Relaxed structures: SiGe

The crystal structure of SiGe was changed from P3m1 to NiAs type, wurtzite or zinc blende. The composition was held, and the atoms and the lattice relaxed within each structure's symmetry.

SiGe (P3m1), relaxed in PBE (GPAW):
{"group": "P3m1", "cell": {"a": 3.959, "c": 13.004}, "sites": [["Ge", "1a", 0, 0, 0.0916], ["Ge", "1a", 0, 0, 0.5923], ["Ge", "1b", "1/3", "2/3", 0.1595], ["Ge", "1c", "2/3", "1/3", 0.8431], ["Si", "1a", 0, 0, 0.4052], ["Si", "1a", 0, 0, 0.9057], ["Si", "1b", "1/3", "2/3", 0.3476], ["Si", "1c", "2/3", "1/3", 0.655]]}

SiGe (P3m1), relaxed in r2SCAN (VASP):
{"group": "P3m1", "cell": {"a": 3.914, "c": 12.857}, "sites": [["Ge", "1a", 0, 0, 0.0916], ["Ge", "1a", 0, 0, 0.5925], ["Ge", "1b", "1/3", "2/3", 0.159], ["Ge", "1c", "2/3", "1/3", 0.8433], ["Si", "1a", 0, 0, 0.4056], ["Si", "1a", 0, 0, 0.9058], ["Si", "1b", "1/3", "2/3", 0.3471], ["Si", "1c", "2/3", "1/3", 0.6552]]}

SiGe (P63/mmc), unstable to distortion according to a learned potential, relaxed in PBE (GPAW):
{"group": "P6_3/mmc", "cell": {"a": 3.817, "c": 5.835}, "sites": [["Ge", "2c", "1/3", "2/3", 0.25], ["Si", "2a", 0, 0, 0]]}

SiGe (F-43m), relaxed in PBE (GPAW):
{"group": "F-43m", "cell": {"a": 5.613}, "sites": [["Ge", "4d", 0.25, 0.25, 0.75], ["Si", "4a", 0, 0, 0]]}
